Relaxed structures: NbWSiC3

In NbWSiC3, every Si atom was replaced by Ti, Ge or Hf. Each began in the structure of NbWSiC3, and the atoms and the lattice relaxed within its symmetry.

NbWSiC3 (P3m1), relaxed in BEEF-vdW (VASP):
{"group": "P3m1", "cell": {"a": 3.188, "c": 8.537}, "sites": [["C", "1a", 0, 0, 0.0167], ["C", "1b", "1/3", "2/3", 0.3074], ["C", "1c", "2/3", "1/3", 0.6616], ["Nb", "1c", "2/3", "1/3", 0.4164], ["Si", "1b", "1/3", "2/3", 0.0817], ["W", "1a", 0, 0, 0.7663]]}

NbWSiC3 (P3m1), relaxed in r2SCAN+rVV10 (VASP):
{"group": "P3m1", "cell": {"a": 3.181, "c": 8.468}, "sites": [["C", "1a", 0, 0, 0.016], ["C", "1b", "1/3", "2/3", 0.3076], ["C", "1c", "2/3", "1/3", 0.6627], ["Nb", "1c", "2/3", "1/3", 0.4162], ["Si", "1b", "1/3", "2/3", 0.082], ["W", "1a", 0, 0, 0.7654]]}

NbWSiC3 (P3m1), relaxed in HISS+SOC (our DFT code):
{"group": "P3m1", "cell": {"a": 3.163, "c": 8.414}, "sites": [["C", "1a", 0, 0, 0.0156], ["C", "1b", "1/3", "2/3", 0.3085], ["C", "1c", "2/3", "1/3", 0.6628], ["Nb", "1c", "2/3", "1/3", 0.4164], ["Si", "1b", "1/3", "2/3", 0.082], ["W", "1a", 0, 0, 0.7648]]}

NbWSiC3 (P3m1), relaxed in rev-vdW-DF2 (CP2K):
{"group": "P3m1", "cell": {"a": 3.18, "c": 8.505}, "sites": [["C", "1a", 0, 0, 0.0149], ["C", "1b", "1/3", "2/3", 0.3073], ["C", "1c", "2/3", "1/3", 0.6631], ["Nb", "1c", "2/3", "1/3", 0.4171], ["Si", "1b", "1/3", "2/3", 0.0818], ["W", "1a", 0, 0, 0.7658]]}

NbWTiC3 (P3m1), relaxed in r2SCAN (our DFT code):
{"group": "P3m1", "cell": {"a": 3.348, "c": 8.23}, "sites": [["C", "1a", 0, 0, 0.9949], ["C", "1b", "1/3", "2/3", 0.3278], ["C", "1c", "2/3", "1/3", 0.6752], ["Nb", "1c", "2/3", "1/3", 0.4164], ["Ti", "1b", "1/3", "2/3", 0.0777], ["W", "1a", 0, 0, 0.758]]}

NbWTiC3 (P3m1), relaxed in PBEsol (our DFT code):
{"group": "P3m1", "cell": {"a": 3.329, "c": 8.186}, "sites": [["C", "1a", 0, 0, 0.9956], ["C", "1b", "1/3", "2/3", 0.3276], ["C", "1c", "2/3", "1/3", 0.6746], ["Nb", "1c", "2/3", "1/3", 0.4165], ["Ti", "1b", "1/3", "2/3", 0.078], ["W", "1a", 0, 0, 0.7577]]}

NbWTiC3 (P3m1), relaxed in BEEF-vdW (VASP):
{"group": "P3m1", "cell": {"a": 3.361, "c": 8.268}, "sites": [["C", "1a", 0, 0, 0.9953], ["C", "1b", "1/3", "2/3", 0.3283], ["C", "1c", "2/3", "1/3", 0.6741], ["Nb", "1c", "2/3", "1/3", 0.4164], ["Ti", "1b", "1/3", "2/3", 0.078], ["W", "1a", 0, 0, 0.7579]]}

NbWTiC3 (P3m1), relaxed in r2SCAN+rVV10 (VASP):
{"group": "P3m1", "cell": {"a": 3.345, "c": 8.225}, "sites": [["C", "1a", 0, 0, 0.9954], ["C", "1b", "1/3", "2/3", 0.3279], ["C", "1c", "2/3", "1/3", 0.6745], ["Nb", "1c", "2/3", "1/3", 0.4163], ["Ti", "1b", "1/3", "2/3", 0.0779], ["W", "1a", 0, 0, 0.7581]]}

NbWTiC3 (P3m1), relaxed in HSE06 (our DFT code):
{"group": "P3m1", "cell": {"a": 3.33, "c": 8.198}, "sites": [["C", "1a", 0, 0, 0.9959], ["C", "1b", "1/3", "2/3", 0.3274], ["C", "1c", "2/3", "1/3", 0.6742], ["Nb", "1c", "2/3", "1/3", 0.4156], ["Ti", "1b", "1/3", "2/3", 0.0779], ["W", "1a", 0, 0, 0.7589]]}

NbWTiC3 (P3m1), relaxed in HISS+SOC (our DFT code):
{"group": "P3m1", "cell": {"a": 3.319, "c": 8.174}, "sites": [["C", "1a", 0, 0, 0.996], ["C", "1b", "1/3", "2/3", 0.3269], ["C", "1c", "2/3", "1/3", 0.6743], ["Nb", "1c", "2/3", "1/3", 0.4159], ["Ti", "1b", "1/3", "2/3", 0.0776], ["W", "1a", 0, 0, 0.7593]]}

NbWGeC3 (P3m1), relaxed in PBEsol (our DFT code):
{"group": "P3m1", "cell": {"a": 3.22, "c": 8.572}, "sites": [["C", "1a", 0, 0, 0.0041], ["C", "1b", "1/3", "2/3", 0.318], ["C", "1c", "2/3", "1/3", 0.6635], ["Ge", "1b", "1/3", "2/3", 0.0831], ["Nb", "1c", "2/3", "1/3", 0.4203], ["W", "1a", 0, 0, 0.7611]]}

NbWGeC3 (P3m1), relaxed in BEEF-vdW (VASP):
{"group": "P3m1", "cell": {"a": 3.255, "c": 8.65}, "sites": [["C", "1a", 0, 0, 0.004], ["C", "1b", "1/3", "2/3", 0.3191], ["C", "1c", "2/3", "1/3", 0.6632], ["Ge", "1b", "1/3", "2/3", 0.0828], ["Nb", "1c", "2/3", "1/3", 0.4204], ["W", "1a", 0, 0, 0.7605]]}

NbWGeC3 (P3m1), relaxed in r2SCAN+rVV10 (VASP):
{"group": "P3m1", "cell": {"a": 3.236, "c": 8.574}, "sites": [["C", "1a", 0, 0, 0.005], ["C", "1b", "1/3", "2/3", 0.3177], ["C", "1c", "2/3", "1/3", 0.6639], ["Ge", "1b", "1/3", "2/3", 0.0832], ["Nb", "1c", "2/3", "1/3", 0.4198], ["W", "1a", 0, 0, 0.7605]]}

NbWGeC3 (P3m1), relaxed in HSE06 (our DFT code):
{"group": "P3m1", "cell": {"a": 3.223, "c": 8.57}, "sites": [["C", "1a", 0, 0, 0.005], ["C", "1b", "1/3", "2/3", 0.3182], ["C", "1c", "2/3", "1/3", 0.6632], ["Ge", "1b", "1/3", "2/3", 0.0827], ["Nb", "1c", "2/3", "1/3", 0.4201], ["W", "1a", 0, 0, 0.7607]]}

NbWGeC3 (P3m1), relaxed in HISS+SOC (our DFT code):
{"group": "P3m1", "cell": {"a": 3.215, "c": 8.519}, "sites": [["C", "1a", 0, 0, 0.0059], ["C", "1b", "1/3", "2/3", 0.3177], ["C", "1c", "2/3", "1/3", 0.6639], ["Ge", "1b", "1/3", "2/3", 0.0824], ["Nb", "1c", "2/3", "1/3", 0.4201], ["W", "1a", 0, 0, 0.7601]]}

NbWHfC3 (P3m1), relaxed in r2SCAN (our DFT code):
{"group": "P3m1", "cell": {"a": 3.419, "c": 8.391}, "sites": [["C", "1a", 0, 0, 0.9793], ["C", "1b", "1/3", "2/3", 0.343], ["C", "1c", "2/3", "1/3", 0.6765], ["Hf", "1b", "1/3", "2/3", 0.0821], ["Nb", "1c", "2/3", "1/3", 0.4208], ["W", "1a", 0, 0, 0.7483]]}

NbWHfC3 (P3m1), relaxed in PBEsol (our DFT code):
{"group": "P3m1", "cell": {"a": 3.399, "c": 8.347}, "sites": [["C", "1a", 0, 0, 0.9794], ["C", "1b", "1/3", "2/3", 0.3433], ["C", "1c", "2/3", "1/3", 0.676], ["Hf", "1b", "1/3", "2/3", 0.0828], ["Nb", "1c", "2/3", "1/3", 0.4213], ["W", "1a", 0, 0, 0.7472]]}

NbWHfC3 (P3m1), relaxed in BEEF-vdW (VASP):
{"group": "P3m1", "cell": {"a": 3.431, "c": 8.423}, "sites": [["C", "1a", 0, 0, 0.9797], ["C", "1b", "1/3", "2/3", 0.3435], ["C", "1c", "2/3", "1/3", 0.6755], ["Hf", "1b", "1/3", "2/3", 0.0827], ["Nb", "1c", "2/3", "1/3", 0.4206], ["W", "1a", 0, 0, 0.748]]}

NbWHfC3 (P3m1), relaxed in r2SCAN+rVV10 (VASP):
{"group": "P3m1", "cell": {"a": 3.413, "c": 8.379}, "sites": [["C", "1a", 0, 0, 0.9801], ["C", "1b", "1/3", "2/3", 0.3427], ["C", "1c", "2/3", "1/3", 0.6759], ["Hf", "1b", "1/3", "2/3", 0.0822], ["Nb", "1c", "2/3", "1/3", 0.4206], ["W", "1a", 0, 0, 0.7485]]}

NbWHfC3 (P3m1), relaxed in HSE06 (our DFT code):
{"group": "P3m1", "cell": {"a": 3.411, "c": 8.357}, "sites": [["C", "1a", 0, 0, 0.9784], ["C", "1b", "1/3", "2/3", 0.3454], ["C", "1c", "2/3", "1/3", 0.6763], ["Hf", "1b", "1/3", "2/3", 0.0822], ["Nb", "1c", "2/3", "1/3", 0.42], ["W", "1a", 0, 0, 0.7478]]}

NbWHfC3 (P3m1), relaxed in HISS+SOC (our DFT code):
{"group": "P3m1", "cell": {"a": 3.399, "c": 8.337}, "sites": [["C", "1a", 0, 0, 0.9786], ["C", "1b", "1/3", "2/3", 0.3444], ["C", "1c", "2/3", "1/3", 0.6762], ["Hf", "1b", "1/3", "2/3", 0.0816], ["Nb", "1c", "2/3", "1/3", 0.4203], ["W", "1a", 0, 0, 0.7488]]}

NbWHfC3 (P3m1), relaxed in rev-vdW-DF2 (CP2K):
{"group": "P3m1", "cell": {"a": 3.413, "c": 8.365}, "sites": [["C", "1a", 0, 0, 0.9807], ["C", "1b", "1/3", "2/3", 0.3418], ["C", "1c", "2/3", "1/3", 0.6766], ["Hf", "1b", "1/3", "2/3", 0.0817], ["Nb", "1c", "2/3", "1/3", 0.4211], ["W", "1a", 0, 0, 0.7481]]}

NbWTiC3 (P3m1), held on the lattice of NbWSiC3, relaxed in r2SCAN (our DFT code):
{"group": "P3m1", "cell": {"a": 3.185, "c": 8.471}, "sites": [["C", "1a", 0, 0, 0.9938], ["C", "1b", "1/3", "2/3", 0.3221], ["C", "1c", "2/3", "1/3", 0.668], ["Nb", "1c", "2/3", "1/3", 0.4198], ["Ti", "1b", "1/3", "2/3", 0.0826], ["W", "1a", 0, 0, 0.7638]]}

NbWTiC3 (P3m1), held on the lattice of NbWSiC3, relaxed in PBEsol (our DFT code):
{"group": "P3m1", "cell": {"a": 3.166, "c": 8.464}, "sites": [["C", "1a", 0, 0, 0.9939], ["C", "1b", "1/3", "2/3", 0.3217], ["C", "1c", "2/3", "1/3", 0.6668], ["Nb", "1c", "2/3", "1/3", 0.4201], ["Ti", "1b", "1/3", "2/3", 0.0835], ["W", "1a", 0, 0, 0.764]]}

NbWTiC3 (P3m1), held on the lattice of NbWSiC3, relaxed in BEEF-vdW (VASP):
{"group": "P3m1", "cell": {"a": 3.188, "c": 8.537}, "sites": [["C", "1a", 0, 0, 0.994], ["C", "1b", "1/3", "2/3", 0.322], ["C", "1c", "2/3", "1/3", 0.6662], ["Nb", "1c", "2/3", "1/3", 0.42], ["Ti", "1b", "1/3", "2/3", 0.0834], ["W", "1a", 0, 0, 0.7643]]}

NbWTiC3 (P3m1), held on the lattice of NbWSiC3, relaxed in r2SCAN+rVV10 (VASP):
{"group": "P3m1", "cell": {"a": 3.181, "c": 8.467}, "sites": [["C", "1a", 0, 0, 0.9942], ["C", "1b", "1/3", "2/3", 0.3222], ["C", "1c", "2/3", "1/3", 0.6672], ["Nb", "1c", "2/3", "1/3", 0.4197], ["Ti", "1b", "1/3", "2/3", 0.083], ["W", "1a", 0, 0, 0.7638]]}

NbWTiC3 (P3m1), held on the lattice of NbWSiC3, relaxed in HSE06 (our DFT code):
{"group": "P3m1", "cell": {"a": 3.169, "c": 8.453}, "sites": [["C", "1a", 0, 0, 0.9944], ["C", "1b", "1/3", "2/3", 0.322], ["C", "1c", "2/3", "1/3", 0.6672], ["Nb", "1c", "2/3", "1/3", 0.4193], ["Ti", "1b", "1/3", "2/3", 0.0828], ["W", "1a", 0, 0, 0.7643]]}

NbWTiC3 (P3m1), held on the lattice of NbWSiC3, relaxed in HISS+SOC (our DFT code):
{"group": "P3m1", "cell": {"a": 3.163, "c": 8.413}, "sites": [["C", "1a", 0, 0, 0.9947], ["C", "1b", "1/3", "2/3", 0.322], ["C", "1c", "2/3", "1/3", 0.6678], ["Nb", "1c", "2/3", "1/3", 0.4191], ["Ti", "1b", "1/3", "2/3", 0.0821], ["W", "1a", 0, 0, 0.7643]]}
